Cd2BeSeTe2 (P3m1)

This crystal was modelled from Cd2ZnSeTe2 (P3m1; itself made from CdTe by substitution) by replacing Zn by Be.

Structure relaxed by PBE in the program GPAW. Also run on that structure: the hybrid HSE06 (VASP) and r2SCAN+rVV10 (VASP). Relaxed separately: the machine-learned potential PET-OMat-S+D3(BJ).

Computing times, on virtual CPUs of a shared server
Method | k-points | One run
PBE (GPAW) | 7×7×3 | 67 s on 2 CPUs
r2SCAN+rVV10 (VASP) | 7×7×3 | not given
HSE06 (VASP) | 4×4×2 | not given
PET-OMat-S+D3(BJ) | n/a | under 1 s on 1 CPU
One run is the wall time to compute the 6-atom cell from scratch, at fixed geometry with those k-points, plus any analysis of its bands, orbitals and charges, which differs between methods.

Spin-orbit coupling is left out of the properties listed below, though the crystal holds Te.

The crystal is trigonal (P3m1). Its primitive cell in fractional coordinates:
a, b, c = 4.335, 4.335, 10.748 Å; α, β, γ = 90°, 90°, 120°
Be 0.3333 0.6667 0.3182
Se 0.3333 0.6667 0.1121
Cd 0 0 0.0238
Cd 0.6667 0.3333 0.648
Te 0 0 0.7619
Te 0.6667 0.3333 0.386

Be has 1 Se at 2.22 and 3 Te at 2.61 Å.

Property | Method and value
Band gap (eV) | PBE gives 0.55, HSE06 gives 1.39, r2SCAN+rVV10 gives 0.95
Formation energy (eV/atom) | PBE gives −0.449, PET-OMat-S+D3(BJ) gives −0.369
Volume per atom (Å³) | PBE gives 29.16, PET-OMat-S+D3(BJ) gives 28.08
Bulk modulus (GPa) | PBE gives 43, PET-OMat-S+D3(BJ) gives 48
Harmonic-mean electron mass (m_e) | PBE gives 0.092, r2SCAN+rVV10 gives 0.123
Harmonic-mean hole mass (m_e) | PBE gives 0.22, r2SCAN+rVV10 gives 0.28

In PBE the gap is direct; the valence edge is mainly Te p. Local-orbital revPBE+D3(BJ) in the program SIESTA disagrees on the formation energy, giving −0.198 eV/atom.

At 0 K, PBE finds no imaginary vibration at the zone centre.